Relaxed structures: AlB2N3

Biaxial strain was applied to AlB2N3 in the (110) plane. Positive strain is tensile. Indices refer to the conventional cell of the ordered crystal (I-4m2). On the cubic axes of the simpler crystal in which B and Al aren't told apart, (110) is of the type {100}. The atoms and the rest of the lattice relaxed, so that the only stress is the imposed one.

AlB2N3 (I-4m2), relaxed in PBEsol+D3(BJ) (SIESTA):
{"group": "I-4m2", "cell": {"a": 2.699, "c": 11.885}, "sites": [["Al", "2b", 0, 0, 0.5], ["B", "4e", 0, 0, 0.1758], ["N", "2c", 0, 0.5, 0.25], ["N", "4f", 0, 0.5, 0.6031]]}

AlB2N3 (I-4m2), +0.75% biaxial strain in the (110) plane, relaxed in r2SCAN (VASP):
{"group": "F222", "cell": {"a": 3.815, "b": 3.865, "c": 11.981}, "sites": [["Al", "4b", 0, 0, 0.5], ["B", "8g", 0, 0, 0.1755], ["N", "4c", 0.25, 0.25, 0.25], ["N", "8h", 0.25, 0.25, 0.6021]]}

AlB2N3 (I-4m2), +0.75% biaxial strain in the (110) plane, relaxed in PBEsol (Quantum ESPRESSO):
{"group": "F222", "cell": {"a": 3.806, "b": 3.857, "c": 12.008}, "sites": [["Al", "4b", 0, 0, 0.5], ["B", "8g", 0, 0, 0.1758], ["N", "4c", 0.25, 0.25, 0.25], ["N", "8h", 0.25, 0.25, 0.6032]]}

AlB2N3 (I-4m2), +0.75% biaxial strain in the (110) plane, relaxed in LAK (VASP):
{"group": "F222", "cell": {"a": 3.83, "b": 3.879, "c": 12.014}, "sites": [["Al", "4b", 0, 0, 0.5], ["B", "8g", 0, 0, 0.1752], ["N", "4c", 0.25, 0.25, 0.25], ["N", "8h", 0.25, 0.25, 0.6016]]}

AlB2N3 (I-4m2), +0.75% biaxial strain in the (110) plane, relaxed in PBEsol+D3(BJ) (SIESTA):
{"group": "F222", "cell": {"a": 3.794, "b": 3.845, "c": 11.974}, "sites": [["Al", "4b", 0, 0, 0.5], ["B", "8g", 0, 0, 0.1758], ["N", "4c", 0.25, 0.25, 0.25], ["N", "8h", 0.25, 0.25, 0.603]]}

AlB2N3 (I-4m2), +1.5% biaxial strain in the (110) plane, relaxed in r2SCAN (VASP):
{"group": "F222", "cell": {"a": 3.794, "b": 3.894, "c": 12.07}, "sites": [["Al", "4b", 0, 0, 0.5], ["B", "8g", 0, 0, 0.1755], ["N", "4c", 0.25, 0.25, 0.25], ["N", "8h", 0.25, 0.25, 0.602]]}

AlB2N3 (I-4m2), +1.5% biaxial strain in the (110) plane, relaxed in PBEsol (Quantum ESPRESSO):
{"group": "F222", "cell": {"a": 3.784, "b": 3.886, "c": 12.097}, "sites": [["Al", "4b", 0, 0, 0.5], ["B", "8g", 0, 0, 0.1758], ["N", "4c", 0.25, 0.25, 0.25], ["N", "8h", 0.25, 0.25, 0.6031]]}

AlB2N3 (I-4m2), +1.5% biaxial strain in the (110) plane, relaxed in LAK (VASP):
{"group": "F222", "cell": {"a": 3.81, "b": 3.908, "c": 12.104}, "sites": [["Al", "4b", 0, 0, 0.5], ["B", "8g", 0, 0, 0.1752], ["N", "4c", 0.25, 0.25, 0.25], ["N", "8h", 0.25, 0.25, 0.6016]]}

AlB2N3 (I-4m2), +1.5% biaxial strain in the (110) plane, relaxed in PBEsol+D3(BJ) (SIESTA):
{"group": "F222", "cell": {"a": 3.771, "b": 3.874, "c": 12.063}, "sites": [["Al", "4b", 0, 0, 0.5], ["B", "8g", 0, 0, 0.1758], ["N", "4c", 0.25, 0.25, 0.25], ["N", "8h", 0.25, 0.25, 0.603]]}

AlB2N3 (I-4m2), +2.25% biaxial strain in the (110) plane, relaxed in r2SCAN (VASP):
{"group": "F222", "cell": {"a": 3.772, "b": 3.922, "c": 12.159}, "sites": [["Al", "4b", 0, 0, 0.5], ["B", "8g", 0, 0, 0.1754], ["N", "4c", 0.25, 0.25, 0.25], ["N", "8h", 0.25, 0.25, 0.602]]}

AlB2N3 (I-4m2), +2.25% biaxial strain in the (110) plane, relaxed in PBEsol (Quantum ESPRESSO):
{"group": "F222", "cell": {"a": 3.761, "b": 3.915, "c": 12.187}, "sites": [["Al", "4b", 0, 0, 0.5], ["B", "8g", 0, 0, 0.1758], ["N", "4c", 0.25, 0.25, 0.25], ["N", "8h", 0.25, 0.25, 0.6031]]}

AlB2N3 (I-4m2), +2.25% biaxial strain in the (110) plane, relaxed in LAK (VASP):
{"group": "F222", "cell": {"a": 3.79, "b": 3.936, "c": 12.193}, "sites": [["Al", "4b", 0, 0, 0.5], ["B", "8g", 0, 0, 0.1752], ["N", "4c", 0.25, 0.25, 0.25], ["N", "8h", 0.25, 0.25, 0.6015]]}

AlB2N3 (I-4m2), +2.25% biaxial strain in the (110) plane, relaxed in PBEsol+D3(BJ) (SIESTA):
{"group": "F222", "cell": {"a": 3.748, "b": 3.903, "c": 12.152}, "sites": [["Al", "4b", 0, 0, 0.5], ["B", "8g", 0, 0, 0.1758], ["N", "4c", 0.25, 0.25, 0.25], ["N", "8h", 0.25, 0.25, 0.603]]}

AlB2N3 (I-4m2), +2.25% biaxial strain in the (110) plane, other dimensions held, relaxed in r2SCAN (VASP):
{"group": "F222", "cell": {"a": 3.836, "b": 3.922, "c": 12.159}, "sites": [["Al", "4b", 0, 0, 0.5], ["B", "8g", 0, 0, 0.1754], ["N", "4c", 0.25, 0.25, 0.25], ["N", "8h", 0.25, 0.25, 0.6018]]}

AlB2N3 (I-4m2), +2.25% biaxial strain in the (110) plane, other dimensions held, relaxed in PBEsol (Quantum ESPRESSO):
{"group": "F222", "cell": {"a": 3.829, "b": 3.915, "c": 12.187}, "sites": [["Al", "4b", 0, 0, 0.5], ["B", "8g", 0, 0, 0.1757], ["N", "4c", 0.25, 0.25, 0.25], ["N", "8h", 0.25, 0.25, 0.603]]}

AlB2N3 (I-4m2), +2.25% biaxial strain in the (110) plane, other dimensions held, relaxed in LAK (VASP):
{"group": "F222", "cell": {"a": 3.85, "b": 3.936, "c": 12.193}, "sites": [["Al", "4b", 0, 0, 0.5], ["B", "8g", 0, 0, 0.1751], ["N", "4c", 0.25, 0.25, 0.25], ["N", "8h", 0.25, 0.25, 0.6014]]}

AlB2N3 (I-4m2), +2.25% biaxial strain in the (110) plane, other dimensions held, relaxed in PBEsol+D3(BJ) (SIESTA):
{"group": "F222", "cell": {"a": 3.817, "b": 3.903, "c": 12.152}, "sites": [["Al", "4b", 0, 0, 0.5], ["B", "8g", 0, 0, 0.1758], ["N", "4c", 0.25, 0.25, 0.25], ["N", "8h", 0.25, 0.25, 0.6029]]}
